Relaxed structures: MgHf3N4

In MgHf3N4, every N atom was replaced by C, O, P or As. Each began in the structure of MgHf3N4, and the atoms and the lattice relaxed within its symmetry.

MgHf3N4 (Pm-3m), relaxed in vdW-DF3-opt1 (Quantum ESPRESSO):
{"group": "Pm-3m", "cell": {"a": 4.468}, "sites": [["Hf", "3c", 0, 0.5, 0.5], ["Mg", "1a", 0, 0, 0], ["N", "1b", 0.5, 0.5, 0.5], ["N", "3d", 0, 0, 0.5]]}

MgHf3N4 (Pm-3m), relaxed in WC (Quantum ESPRESSO):
{"group": "Pm-3m", "cell": {"a": 4.471}, "sites": [["Hf", "3c", 0, 0.5, 0.5], ["Mg", "1a", 0, 0, 0], ["N", "1b", 0.5, 0.5, 0.5], ["N", "3d", 0, 0, 0.5]]}

MgHf3N4 (Pm-3m), relaxed in SCAN (VASP):
{"group": "Pm-3m", "cell": {"a": 4.457}, "sites": [["Hf", "3c", 0, 0.5, 0.5], ["Mg", "1a", 0, 0, 0], ["N", "1b", 0.5, 0.5, 0.5], ["N", "3d", 0, 0, 0.5]]}

MgHf3N4 (Pm-3m), relaxed in HISS (our DFT code):
{"group": "Pm-3m", "cell": {"a": 4.471}, "sites": [["Hf", "3c", 0, 0.5, 0.5], ["Mg", "1a", 0, 0, 0], ["N", "1b", 0.5, 0.5, 0.5], ["N", "3d", 0, 0, 0.5]]}

MgHf3C4 (Pm-3m), relaxed in PBEsol (our DFT code):
{"group": "Pm-3m", "cell": {"a": 4.602}, "sites": [["C", "1b", 0.5, 0.5, 0.5], ["C", "3d", 0, 0, 0.5], ["Hf", "3c", 0, 0.5, 0.5], ["Mg", "1a", 0, 0, 0]]}

MgHf3C4 (Pm-3m), relaxed in WC (Quantum ESPRESSO):
{"group": "Pm-3m", "cell": {"a": 4.613}, "sites": [["C", "1b", 0.5, 0.5, 0.5], ["C", "3d", 0, 0, 0.5], ["Hf", "3c", 0, 0.5, 0.5], ["Mg", "1a", 0, 0, 0]]}

MgHf3C4 (Pm-3m), relaxed in SCAN (VASP):
{"group": "Pm-3m", "cell": {"a": 4.609}, "sites": [["C", "1b", 0.5, 0.5, 0.5], ["C", "3d", 0, 0, 0.5], ["Hf", "3c", 0, 0.5, 0.5], ["Mg", "1a", 0, 0, 0]]}

MgHf3C4 (Pm-3m), relaxed in HSE06 (our DFT code):
{"group": "Pm-3m", "cell": {"a": 4.639}, "sites": [["C", "1b", 0.5, 0.5, 0.5], ["C", "3d", 0, 0, 0.5], ["Hf", "3c", 0, 0.5, 0.5], ["Mg", "1a", 0, 0, 0]]}

MgHf3C4 (Pm-3m), relaxed in HISS (our DFT code):
{"group": "Pm-3m", "cell": {"a": 4.635}, "sites": [["C", "1b", 0.5, 0.5, 0.5], ["C", "3d", 0, 0, 0.5], ["Hf", "3c", 0, 0.5, 0.5], ["Mg", "1a", 0, 0, 0]]}

MgHf3O4 (Pm-3m), unstable to distortion according to a learned potential, relaxed in PBEsol (our DFT code):
{"group": "Pm-3m", "cell": {"a": 4.502}, "sites": [["Hf", "3c", 0, 0.5, 0.5], ["Mg", "1a", 0, 0, 0], ["O", "1b", 0.5, 0.5, 0.5], ["O", "3d", 0, 0, 0.5]]}

MgHf3O4 (Pm-3m), unstable to distortion according to a learned potential, relaxed in WC (Quantum ESPRESSO):
{"group": "Pm-3m", "cell": {"a": 4.502}, "sites": [["Hf", "3c", 0, 0.5, 0.5], ["Mg", "1a", 0, 0, 0], ["O", "1b", 0.5, 0.5, 0.5], ["O", "3d", 0, 0, 0.5]]}

MgHf3O4 (Pm-3m), unstable to distortion according to a learned potential, relaxed in SCAN (VASP):
{"group": "Pm-3m", "cell": {"a": 4.484}, "sites": [["Hf", "3c", 0, 0.5, 0.5], ["Mg", "1a", 0, 0, 0], ["O", "1b", 0.5, 0.5, 0.5], ["O", "3d", 0, 0, 0.5]]}

MgHf3O4 (Pm-3m), unstable to distortion according to a learned potential, relaxed in HSE06 (our DFT code):
{"group": "Pm-3m", "cell": {"a": 4.516}, "sites": [["Hf", "3c", 0, 0.5, 0.5], ["Mg", "1a", 0, 0, 0], ["O", "1b", 0.5, 0.5, 0.5], ["O", "3d", 0, 0, 0.5]]}

MgHf3O4 (Pm-3m), unstable to distortion according to a learned potential, relaxed in HISS (our DFT code):
{"group": "Pm-3m", "cell": {"a": 4.5}, "sites": [["Hf", "3c", 0, 0.5, 0.5], ["Mg", "1a", 0, 0, 0], ["O", "1b", 0.5, 0.5, 0.5], ["O", "3d", 0, 0, 0.5]]}

MgHf3P4 (Pm-3m), relaxed in r2SCAN (our DFT code):
{"group": "Pm-3m", "cell": {"a": 5.251}, "sites": [["Hf", "3c", 0, 0.5, 0.5], ["Mg", "1a", 0, 0, 0], ["P", "1b", 0.5, 0.5, 0.5], ["P", "3d", 0, 0, 0.5]]}

MgHf3P4 (Pm-3m), relaxed in PBEsol (our DFT code):
{"group": "Pm-3m", "cell": {"a": 5.209}, "sites": [["Hf", "3c", 0, 0.5, 0.5], ["Mg", "1a", 0, 0, 0], ["P", "1b", 0.5, 0.5, 0.5], ["P", "3d", 0, 0, 0.5]]}

MgHf3P4 (Pm-3m), relaxed in WC (Quantum ESPRESSO):
{"group": "Pm-3m", "cell": {"a": 5.219}, "sites": [["Hf", "3c", 0, 0.5, 0.5], ["Mg", "1a", 0, 0, 0], ["P", "1b", 0.5, 0.5, 0.5], ["P", "3d", 0, 0, 0.5]]}

MgHf3P4 (Pm-3m), relaxed in SCAN (VASP):
{"group": "Pm-3m", "cell": {"a": 5.222}, "sites": [["Hf", "3c", 0, 0.5, 0.5], ["Mg", "1a", 0, 0, 0], ["P", "1b", 0.5, 0.5, 0.5], ["P", "3d", 0, 0, 0.5]]}

MgHf3P4 (Pm-3m), relaxed in HSE06 (our DFT code):
{"group": "Pm-3m", "cell": {"a": 5.246}, "sites": [["Hf", "3c", 0, 0.5, 0.5], ["Mg", "1a", 0, 0, 0], ["P", "1b", 0.5, 0.5, 0.5], ["P", "3d", 0, 0, 0.5]]}

MgHf3P4 (Pm-3m), relaxed in HISS (our DFT code):
{"group": "Pm-3m", "cell": {"a": 5.235}, "sites": [["Hf", "3c", 0, 0.5, 0.5], ["Mg", "1a", 0, 0, 0], ["P", "1b", 0.5, 0.5, 0.5], ["P", "3d", 0, 0, 0.5]]}

MgHf3As4 (Pm-3m), relaxed in PBEsol (our DFT code):
{"group": "Pm-3m", "cell": {"a": 5.381}, "sites": [["As", "1b", 0.5, 0.5, 0.5], ["As", "3d", 0, 0, 0.5], ["Hf", "3c", 0, 0.5, 0.5], ["Mg", "1a", 0, 0, 0]]}

MgHf3As4 (Pm-3m), relaxed in vdW-DF3-opt1 (Quantum ESPRESSO):
{"group": "Pm-3m", "cell": {"a": 5.396}, "sites": [["As", "1b", 0.5, 0.5, 0.5], ["As", "3d", 0, 0, 0.5], ["Hf", "3c", 0, 0.5, 0.5], ["Mg", "1a", 0, 0, 0]]}

MgHf3As4 (Pm-3m), relaxed in WC (Quantum ESPRESSO):
{"group": "Pm-3m", "cell": {"a": 5.393}, "sites": [["As", "1b", 0.5, 0.5, 0.5], ["As", "3d", 0, 0, 0.5], ["Hf", "3c", 0, 0.5, 0.5], ["Mg", "1a", 0, 0, 0]]}

MgHf3As4 (Pm-3m), relaxed in SCAN (VASP):
{"group": "Pm-3m", "cell": {"a": 5.386}, "sites": [["As", "1b", 0.5, 0.5, 0.5], ["As", "3d", 0, 0, 0.5], ["Hf", "3c", 0, 0.5, 0.5], ["Mg", "1a", 0, 0, 0]]}

MgHf3As4 (Pm-3m), relaxed in HSE06 (our DFT code):
{"group": "Pm-3m", "cell": {"a": 5.417}, "sites": [["As", "1b", 0.5, 0.5, 0.5], ["As", "3d", 0, 0, 0.5], ["Hf", "3c", 0, 0.5, 0.5], ["Mg", "1a", 0, 0, 0]]}

MgHf3As4 (Pm-3m), relaxed in HISS (our DFT code):
{"group": "Pm-3m", "cell": {"a": 5.404}, "sites": [["As", "1b", 0.5, 0.5, 0.5], ["As", "3d", 0, 0, 0.5], ["Hf", "3c", 0, 0.5, 0.5], ["Mg", "1a", 0, 0, 0]]}

MgHf3O4 (Pm-3m), held on the lattice of MgHf3N4, relaxed in r2SCAN (our DFT code):
{"group": "Pm-3m", "cell": {"a": 4.485}, "sites": [["Hf", "3c", 0, 0.5, 0.5], ["Mg", "1a", 0, 0, 0], ["O", "1b", 0.5, 0.5, 0.5], ["O", "3d", 0, 0, 0.5]]}

MgHf3O4 (Pm-3m), held on the lattice of MgHf3N4, relaxed in PBEsol (our DFT code):
{"group": "Pm-3m", "cell": {"a": 4.466}, "sites": [["Hf", "3c", 0, 0.5, 0.5], ["Mg", "1a", 0, 0, 0], ["O", "1b", 0.5, 0.5, 0.5], ["O", "3d", 0, 0, 0.5]]}

MgHf3O4 (Pm-3m), held on the lattice of MgHf3N4, relaxed in WC (Quantum ESPRESSO):
{"group": "Pm-3m", "cell": {"a": 4.471}, "sites": [["Hf", "3c", 0, 0.5, 0.5], ["Mg", "1a", 0, 0, 0], ["O", "1b", 0.5, 0.5, 0.5], ["O", "3d", 0, 0, 0.5]]}

MgHf3O4 (Pm-3m), held on the lattice of MgHf3N4, relaxed in SCAN (VASP):
{"group": "Pm-3m", "cell": {"a": 4.457}, "sites": [["Hf", "3c", 0, 0.5, 0.5], ["Mg", "1a", 0, 0, 0], ["O", "1b", 0.5, 0.5, 0.5], ["O", "3d", 0, 0, 0.5]]}

MgHf3O4 (Pm-3m), held on the lattice of MgHf3N4, relaxed in HSE06 (our DFT code):
{"group": "Pm-3m", "cell": {"a": 4.483}, "sites": [["Hf", "3c", 0, 0.5, 0.5], ["Mg", "1a", 0, 0, 0], ["O", "1b", 0.5, 0.5, 0.5], ["O", "3d", 0, 0, 0.5]]}

MgHf3O4 (Pm-3m), held on the lattice of MgHf3N4, relaxed in HISS (our DFT code):
{"group": "Pm-3m", "cell": {"a": 4.471}, "sites": [["Hf", "3c", 0, 0.5, 0.5], ["Mg", "1a", 0, 0, 0], ["O", "1b", 0.5, 0.5, 0.5], ["O", "3d", 0, 0, 0.5]]}
